Relaxed structures: Y4AgZn

Films of Y4AgZn with (110) faces were cut to different thicknesses. Each has the bulk's composition, and bare surfaces. The in-plane lattice was held at the bulk's, and all atoms relaxed.

Y4AgZn (P4/mmm), relaxed in r2SCAN+D3(BJ)-ATM:
{"group": "P4/mmm", "cell": {"a": 3.559, "c": 12.6}, "sites": [["Ag", "1a", 0, 0, 0], ["Y", "2g", 0, 0, 0.3628], ["Y", "2h", 0.5, 0.5, 0.1461], ["Zn", "1d", 0.5, 0.5, 0.5]]}

The (110) surface of Y4AgZn (P4/mmm), 5.0 Å film, relaxed in r2SCAN:
12
Lattice="12.6648 0 0 0 5.0582 0 0 0 15.4917" pbc="T T F"
Zn 6.332 0 6.538
Y 1.876 0 6.594
Y 10.789 0 6.594
Ag 0 2.529 6.638
Y 4.524 2.529 6.643
Y 8.141 2.529 6.643
Y 4.524 0 8.849
Y 8.141 0 8.849
Ag 0 0 8.854
Y 1.876 2.529 8.898
Y 10.789 2.529 8.898
Zn 6.332 2.529 8.954

The (110) surface of Y4AgZn (P4/mmm), 5.0 Å film, relaxed in PBEsol:
12
Lattice="12.3407 0 0 0 4.9833 0 0 0 15.4917" pbc="T T F"
Y 1.837 0 6.58
Zn 6.17 0 6.575
Y 10.503 0 6.58
Ag 0 2.492 6.659
Y 4.382 2.492 6.652
Y 7.958 2.492 6.652
Ag 0 0 8.833
Y 4.382 0 8.84
Y 7.958 0 8.84
Y 1.837 2.492 8.912
Zn 6.17 2.492 8.917
Y 10.503 2.492 8.912

The (110) surface of Y4AgZn (P4/mmm), 5.0 Å film, relaxed in r2SCAN+D3(BJ)-ATM:
12
Lattice="12.6044 0 0 0 5.0318 0 0 0 15.4917" pbc="T T F"
Zn 6.302 0 6.542
Y 1.87 0 6.588
Y 10.735 0 6.588
Ag 0 2.516 6.64
Y 4.499 2.516 6.638
Y 8.106 2.516 6.638
Ag 0 0 8.852
Y 4.499 0 8.854
Y 8.106 0 8.854
Y 1.87 2.516 8.904
Y 10.735 2.516 8.904
Zn 6.302 2.516 8.95

The (110) surface of Y4AgZn (P4/mmm), 7.5 Å film, relaxed in r2SCAN:
18
Lattice="12.6648 0 0 0 5.0582 0 0 0 17.9833" pbc="T T F"
Y 1.812 0 6.588
Zn 6.332 0 6.582
Y 10.852 0 6.588
Y 4.609 2.529 6.555
Y 8.055 2.529 6.555
Ag 0 2.529 6.666
Ag 0 0 8.992
Y 4.45 0 8.992
Y 8.215 0 8.992
Y 2.002 2.529 8.992
Zn 6.332 2.529 8.992
Y 10.663 2.529 8.992
Ag 0 2.529 11.318
Y 1.812 0 11.396
Zn 6.332 0 11.402
Y 10.852 0 11.396
Y 4.609 2.529 11.428
Y 8.055 2.529 11.428

The (110) surface of Y4AgZn (P4/mmm), 7.5 Å film, relaxed in PBEsol:
18
Lattice="12.3407 0 0 0 4.9833 0 0 0 17.9833" pbc="T T F"
Y 1.779 0 6.61
Zn 6.17 0 6.61
Y 10.562 0 6.61
Y 4.47 2.492 6.585
Y 7.871 2.492 6.585
Ag 0 2.492 6.684
Ag 0 0 8.992
Y 4.327 0 8.992
Y 8.014 0 8.992
Y 1.97 2.492 8.992
Zn 6.17 2.492 8.992
Y 10.37 2.492 8.992
Ag 0 2.492 11.3
Y 1.779 0 11.374
Zn 6.17 0 11.373
Y 10.562 0 11.374
Y 4.47 2.492 11.398
Y 7.871 2.492 11.398

The (110) surface of Y4AgZn (P4/mmm), 7.5 Å film, relaxed in r2SCAN+D3(BJ)-ATM:
18
Lattice="12.6044 0 0 0 5.0318 0 0 0 17.9833" pbc="T T F"
Y 1.807 0 6.585
Zn 6.302 0 6.587
Y 10.798 0 6.585
Y 4.585 2.516 6.554
Y 8.02 2.516 6.554
Ag 0 2.516 6.671
Ag 0 0 8.992
Y 4.429 0 8.992
Y 8.175 0 8.992
Y 1.995 2.516 8.992
Zn 6.302 2.516 8.992
Y 10.609 2.516 8.992
Ag 0 2.516 11.312
Y 1.807 0 11.399
Zn 6.302 0 11.396
Y 10.798 0 11.399
Y 4.585 2.516 11.429
Y 8.02 2.516 11.429

The (110) surface of Y4AgZn (P4/mmm), 10.0 Å film, relaxed in r2SCAN:
24
Lattice="12.6648 0 0 0 5.0582 0 0 0 20.475" pbc="T T F"
Zn 6.332 0 6.513
Y 1.811 0 6.559
Y 10.854 0 6.559
Ag 0 2.529 6.582
Y 4.595 2.529 6.573
Y 8.07 2.529 6.573
Y 4.519 0 8.923
Y 8.146 0 8.923
Y 1.887 2.529 8.934
Y 10.778 2.529 8.934
Ag 0 0 8.968
Zn 6.332 2.529 9.058
Zn 6.332 0 11.417
Y 1.887 0 11.541
Y 10.778 0 11.541
Ag 0 2.529 11.507
Y 4.519 2.529 11.552
Y 8.146 2.529 11.552
Ag 0 0 13.893
Y 4.595 0 13.902
Y 8.07 0 13.902
Y 1.811 2.529 13.916
Y 10.854 2.529 13.916
Zn 6.332 2.529 13.962

The (110) surface of Y4AgZn (P4/mmm), 10.0 Å film, relaxed in PBEsol:
24
Lattice="12.3407 0 0 0 4.9833 0 0 0 20.475" pbc="T T F"
Y 1.771 0 6.592
Zn 6.17 0 6.576
Y 10.57 0 6.592
Ag 0 2.492 6.626
Y 4.463 2.492 6.622
Y 7.878 2.492 6.622
Ag 0 0 8.987
Y 4.363 0 8.952
Y 7.977 0 8.952
Y 1.876 2.492 8.967
Y 10.465 2.492 8.967
Zn 6.17 2.492 9.064
Zn 6.17 0 11.411
Y 1.876 0 11.508
Y 10.465 0 11.508
Ag 0 2.492 11.488
Y 4.363 2.492 11.523
Y 7.977 2.492 11.523
Ag 0 0 13.849
Y 4.463 0 13.853
Y 7.878 0 13.853
Y 1.771 2.492 13.883
Zn 6.17 2.492 13.899
Y 10.57 2.492 13.883

The (110) surface of Y4AgZn (P4/mmm), 10.0 Å film, relaxed in r2SCAN+D3(BJ)-ATM:
24
Lattice="12.6044 0 0 0 5.0318 0 0 0 20.475" pbc="T T F"
Zn 6.302 0 6.524
Y 1.804 0 6.561
Y 10.8 0 6.561
Ag 0 2.516 6.591
Y 4.571 2.516 6.578
Y 8.034 2.516 6.578
Y 4.493 0 8.929
Y 8.111 0 8.929
Y 1.885 2.516 8.941
Y 10.72 2.516 8.941
Ag 0 0 8.977
Zn 6.302 2.516 9.062
Zn 6.302 0 11.413
Y 1.885 0 11.534
Y 10.72 0 11.534
Ag 0 2.516 11.498
Y 4.493 2.516 11.546
Y 8.111 2.516 11.546
Ag 0 0 13.884
Y 4.571 0 13.897
Y 8.034 0 13.897
Y 1.804 2.516 13.914
Y 10.8 2.516 13.914
Zn 6.302 2.516 13.951
